Crystal record: GdNi9Sn4 (I4/mcm)

The starting structure is that of CeNi9Si4 (I4/mcm), with Ce replaced by Gd, and Si replaced by Sn.

Method
VASP relaxed the atoms and the lattice in PBE+U, with PBE PAW potentials (Ni_pv, Sn_d, Gd), a 520 eV cutoff, Gaussian smearing of 0.1 eV, U = 6 eV on Gd f and 4×4×4 k-points along the computed cell's own vectors. The spins are collinear and spin–orbit coupling is left out, so no moment has an orbital part. An atom's moment is the part within a sphere round it, so the atoms' moments needn't add up to the cell's. In a test, a search of spin orders like the one below ended with antiparallel spins for three in four known antiferromagnets, and with parallel ones for seven in eight ferromagnets.

Computing times, on virtual CPUs of a shared Intel Xeon server
Method | k-points | Work | Runs | Total CPU time
PBE+U (VASP) | 4×4×4 | 1 cell of 28 atoms, relaxed | 4 | 26 h
A total includes any relaxation, mostly from another method's geometry, and further runs for band edges, spin states, other properties or references, whose cells and meshes can differ.

The PBE+U formation energy is against the pure elements, each relaxed by the same method, and has no fitted corrections. In a test on known compounds, such values lay typically 0.05 eV per atom from measured enthalpies, and over 0.18 in one case of ten. It doesn't show whether the crystal is stable against other compounds.

Results
Property | Method and value
Net spin moment of the 28-atom cell | PBE+U gives 14.87 μB
Formation energy | PBE+U gives −0.249 eV/atom
Volume | PBE+U gives 15.20 Å³ per atom

In PBE+U the state given has parallel spins, and no gap or one of under 0.1 eV. Its spins started with sizes of 1.5 μB on Ni and 7 μB on Gd. The crystal was first relaxed from a start with the spin of Gd opposed to those of the 3d metals, and two other patterns of signs were then tried at that geometry. The first state is the one given. The nearest other had antiparallel spins that cancel, and lay 2 meV per atom of Gd above it. So small a difference leaves the true order open. The relaxation kept the symmetry of the atoms and their starting spins. Any distortions of under 0.02 Å were then averaged out.

Structure
The crystal is tetragonal (I4/mcm). Its 28-atom cell in JSON:
{"lattice_angstrom": [[-4.175, 4.175, 6.105], [4.175, -4.175, 6.105], [4.175, 4.175, -6.105]], "species": ["Ni", "Ni", "Ni", "Ni", "Ni", "Ni", "Ni", "Ni", "Ni", "Ni", "Ni", "Ni", "Ni", "Ni", "Ni", "Ni", "Ni", "Ni", "Sn", "Sn", "Sn", "Sn", "Sn", "Sn", "Sn", "Sn", "Gd", "Gd"], "fractional": [[0.5598, 0.7051, 0.2648], [0.7949, 0.9402, 0.7352], [0.2877, 0.7877, 0.7242], [0.7877, 0.0634, 0.5], [0.4402, 0.2949, 0.7352], [0.2123, 0.9366, 0.5], [0.4366, 0.7123, 0.5], [0.9366, 0.4366, 0.7242], [0.7123, 0.2123, 0.2758], [0.0634, 0.5634, 0.2758], [0.5, 0.0, 0.5], [0.0, 0.5, 0.5], [0.2949, 0.5598, 0.8547], [0.9402, 0.2051, 0.1453], [0.0598, 0.7949, 0.8547], [0.2051, 0.0598, 0.2648], [0.5634, 0.2877, 0.5], [0.7051, 0.4402, 0.1453], [0.4447, 0.9447, 0.1357], [0.191, 0.691, 0.1357], [0.691, 0.5553, 0.5], [0.9447, 0.809, 0.5], [0.309, 0.4447, 0.5], [0.809, 0.309, 0.8643], [0.5553, 0.0553, 0.8643], [0.0553, 0.191, 0.5], [0.75, 0.75, 0.0], [0.25, 0.25, 0.0]]}

Spin moments in μB, in the same order of atoms:
PBE+U: 0.01 0.01 0.01 0.01 0.01 0.01 0.01 0.01 0.01 0.01 0.07 0.07 0.01 0.01 0.01 0.01 0.01 0.01 0.00 0.00 0.00 0.00 0.00 0.00 0.00 0.00 6.93 6.93